Co4S5F3 (Imm2)

This crystal was modelled from Ni4S5F3 (Imm2; itself made from Fe4O5F3 by substitution) by replacing Ni by Co.

Method
Quantum ESPRESSO relaxed the cell in PBE, with GBRV 1.5 ultrasoft PBE pseudopotentials, cutoffs of 45 Ry for the orbitals and 360 Ry for the density, and Gaussian smearing of 0.1 eV.

Computing times, on virtual CPUs of a shared server
Method | k-points | One run
PBE (Quantum ESPRESSO) | 6×6×6 | 3.1 min on 16 CPUs
One run is the wall time to compute the 12-atom cell from scratch, at fixed geometry with those k-points, plus any analysis of its bands, orbitals and charges, which differs between methods.

An atom moved by 1.2 Å as the cell relaxed, so its bonds may not be those that it was built with. The cell's proportions changed by 34% as it relaxed. A machine-learned potential finds that this structure, once disturbed, distorts and gains at least 224 meV per atom. The density of states is a broadened average over interpolated bands, and can be 20% or more from the value at the Fermi level itself. The formation energy's elemental references include the S8 molecule. Bulk Co4S5F3 was computed with parallel spins. At its relaxed geometry under PBE, one antiparallel start ends within 15 meV per magnetic atom, so the true order is left open.

Structure
data_Co4S5F3
_symmetry_space_group_name_H-M 'Imm2'
_symmetry_Int_Tables_number 44
_cell_length_a 6.756
_cell_length_b 7.289
_cell_length_c 6.864
_cell_angle_alpha 90
_cell_angle_beta 90
_cell_angle_gamma 90
loop_
_atom_site_label
_atom_site_fract_x
_atom_site_fract_y
_atom_site_fract_z
F1 0 0 0.4376
F2 0.5 0 0.0396
F3 0 0 0.0765
S1 0.5 0 0.4357
S2 0.2538 0.3037 0.2502
Co1 0 0 0.756
Co2 0 0.5 0.2473
Co3 0.2452 0 0.2534

Properties
Property | PBE
Formation energy (eV/atom) | −0.648
Spin moment per atom (μB) | 0.46
Volume per atom (Å³) | 14.08
Density of states within 0.4 eV of E_F (states/eV per atom) | 0.64

It has no band gap in PBE, and the states at the Fermi level are mainly Co d and S p. Local-orbital LDA in the program SIESTA has no result, as its relaxation didn't settle in 14 steps. Local-orbital PBE in the program CP2K has no result, as it didn't converge within the allowed steps.